Relaxed structures: CaHfPd10

In CaHfPd10, every Pd atom was replaced by Ni, Cu, Pt or Au. Each began in the structure of CaHfPd10, and the atoms and the lattice relaxed within its symmetry.

CaHfAu10 (P6/mmm), held on the lattice of CaHfPd10, relaxed in PBEsol (VASP):
{"group": "P6/mmm", "cell": {"a": 5.136, "c": 8.886}, "sites": [["Au", "2c", "1/3", "2/3", 0], ["Au", "2d", "1/3", "2/3", 0.5], ["Au", "6i", 0, 0.5, 0.25], ["Ca", "1a", 0, 0, 0], ["Hf", "1b", 0, 0, 0.5]]}
